Relaxed structures: SnMoS2Se2

In SnMoS2Se2, one Sn atom in 4 was replaced by Sc, Nb or Sb. All runs used one cell of 24 atoms, in which the atoms and the lattice relaxed.

Sc substituting for Sn in SnMoS2Se2 (P3m1), 1 in 4, relaxed in PBE+D3(BJ) (VASP):
{"group": "P3m1", "cell": {"a": 6.8, "c": 12.31}, "sites": [["Mo", "1b", "1/3", "2/3", 0.246], ["Mo", "3d", 0.3334, 0.1667, 0.2462], ["S", "1a", 0, 0, 0.1273], ["S", "1b", "1/3", "2/3", 0.6148], ["S", "3d", 0.3345, 0.1673, 0.6104], ["S", "3d", 0.5, 0.0001, 0.1271], ["Sc", "1a", 0, 0, 0.7335], ["Se", "1a", 0, 0, 0.3805], ["Se", "1b", "1/3", "2/3", 0.8972], ["Se", "3d", 0.0004, 0.5002, 0.3804], ["Se", "3d", 0.316, 0.158, 0.8918], ["Sn", "3d", 0.5016, 0.0032, 0.7443]]}

Nb substituting for Sn in SnMoS2Se2 (P3m1), 1 in 4, relaxed in PBE+D3(BJ) (VASP):
{"group": "P3m1", "cell": {"a": 6.786, "c": 12.382}, "sites": [["Mo", "1b", "1/3", "2/3", 0.2463], ["Mo", "3d", 0.3336, 0.1668, 0.2467], ["Nb", "1a", 0, 0, 0.7279], ["S", "1a", 0, 0, 0.1283], ["S", "1b", "1/3", "2/3", 0.6168], ["S", "3d", 0.322, 0.161, 0.6094], ["S", "3d", 0.5004, 0.0008, 0.1277], ["Se", "1a", 0, 0, 0.3802], ["Se", "1b", "1/3", "2/3", 0.9061], ["Se", "3d", 0.0004, 0.5002, 0.3801], ["Se", "3d", 0.2978, 0.1489, 0.8863], ["Sn", "3d", 0.0002, 0.5001, 0.748]]}

Sb substituting for Sn in SnMoS2Se2 (P3m1), 1 in 4, relaxed in PBE+D3(BJ) (VASP):
{"group": "P3m1", "cell": {"a": 6.762, "c": 12.838}, "sites": [["Mo", "1b", "1/3", "2/3", 0.2487], ["Mo", "3d", 0.3333, 0.1666, 0.2477], ["S", "1a", 0, 0, 0.1328], ["S", "1b", "1/3", "2/3", 0.5907], ["S", "3d", 0.0011, 0.5005, 0.1335], ["S", "3d", 0.3041, 0.1521, 0.6137], ["Sb", "1a", 0, 0, 0.7937], ["Se", "1a", 0, 0, 0.3769], ["Se", "1b", "1/3", "2/3", 0.864], ["Se", "3d", 0.3738, 0.1869, 0.9061], ["Se", "3d", 0.5007, 0.0014, 0.3773], ["Sn", "3d", 0.5001, 0.0001, 0.7195]]}
